Relaxed structures: Cd2HgS3

One point defect at a time was put into strained Cd2HgS3: Hg vacancy; S-on-Hg antisite; Hg interstitial. The perfect cell has 30 atoms. Its lattice was held, and the atoms relaxed.

Cd2HgS3 (I-4m2), under +1% of biaxial strain in the (001) plane, relaxed in PBEsol (Quantum ESPRESSO):
{"group": "I-4m2", "cell": {"a": 4.186, "c": 17.224}, "sites": [["Cd", "4e", 0, 0, 0.3328], ["Hg", "2a", 0, 0, 0], ["S", "2d", 0, 0.5, 0.75], ["S", "4f", 0, 0.5, 0.0846]]}

A neutral Hg vacancy in Cd2HgS3 (I-4m2), under +1% of biaxial strain in the (001) plane, 30-atom cell, spin-polarized, relaxed in PBEsol (Quantum ESPRESSO):
{"group": "I-4", "cell": {"a": 9.361, "c": 17.224}, "sites": [["Cd", "4e", 0, 0, 0.3333], ["Cd", "8g", 0.0944, 0.2969, 0.1647], ["Cd", "8g", 0.1018, 0.295, 0.8361], ["Hg", "8g", 0.1064, 0.3067, 0.4921], ["S", "2c", 0, 0.5, 0.25], ["S", "4f", 0, 0.5, 0.5834], ["S", "8g", 0.094, 0.8121, 0.0801], ["S", "8g", 0.1007, 0.7989, 0.7496], ["S", "8g", 0.1028, 0.8006, 0.4168]]}

A neutral S-on-Hg antisite in Cd2HgS3 (I-4m2), under +1% of biaxial strain in the (001) plane, 30-atom cell, relaxed in PBEsol (Quantum ESPRESSO):
30
Lattice="-4.1863 -8.3727 0 8.3727 -4.1863 0 6.2795 2.0932 8.6121" pbc="T T T"
Hg -0.078 -4.117 0.173
Hg 0.123 -8.437 0.282
S 4.361 -10.413 1.274
S -0.034 -2.036 1.449
S -0.033 -6.283 1.546
S 4.165 -6.261 1.505
S 4.176 -2.216 1.516
Cd 6.369 -2.205 2.796
Cd 6.325 -6.373 2.864
Cd 2.087 -6.295 2.928
Cd 1.981 -2.194 2.865
Cd 6.29 -10.514 3.03
S 2.12 -8.462 4.252
S 10.411 -4.283 4.324
S 6.29 -4.237 4.276
S 6.136 -8.38 4.402
S 2.055 -4.231 4.371
Cd 4.2 -4.134 5.684
Cd 4.186 -0.061 5.669
Cd 8.303 -8.427 5.764
Cd 8.33 -4.176 5.766
Cd 4.06 -8.362 5.887
S 12.466 -2.176 7.073
S 8.283 -6.301 7.174
S 4.204 -2.1 7.154
S 8.268 -2.118 7.227
S 4.158 -6.099 7.34
S 2.239 -5.58 8.232
Hg 10.446 -6.071 8.478
Hg 10.456 -2.158 8.526

A neutral Hg interstitial in Cd2HgS3 (I-4m2), under +1% of biaxial strain in the (001) plane, 30-atom cell, relaxed in PBEsol (Quantum ESPRESSO):
31
Lattice="-4.1863 -8.3727 0 8.3727 -4.1863 0 6.2795 2.0932 8.6121" pbc="T T T"
Hg 4.111 -11.907 0.128
S 4.237 -2.143 1.449
S -0.036 -6.491 1.52
S 4.215 -6.206 1.52
S 4.202 -10.093 1.715
S 8.406 -5.347 2.228
Cd 2.097 -6.363 2.859
Cd 2.238 -2.046 2.945
Cd 6.239 -6.27 3.018
Cd 6.238 -2.147 2.999
Cd 6.313 -10.498 3.057
S 1.972 -4.228 4.19
S 2.116 -8.383 4.347
S 6.21 -8.359 4.412
S 6.138 -4.16 4.475
S 10.773 -4.18 4.468
Cd 8.472 -4.371 5.435
Cd 8.348 -8.364 5.715
Cd 3.958 -4.34 5.684
Cd 4.112 -8.478 5.866
Cd 4.412 -0.052 6.007
S 8.5 -2.359 7.015
S 8.363 -6.28 7.129
S 4.04 -2.307 7.133
S 4.083 -6.314 7.244
S 12.619 -1.997 7.24
Hg 6.314 -2.801 8.289
Hg 6.302 -0.101 8.406
Hg 6.259 -6.412 8.512
Hg 10.418 -6.076 8.587
Hg 10.438 -2.098 8.579
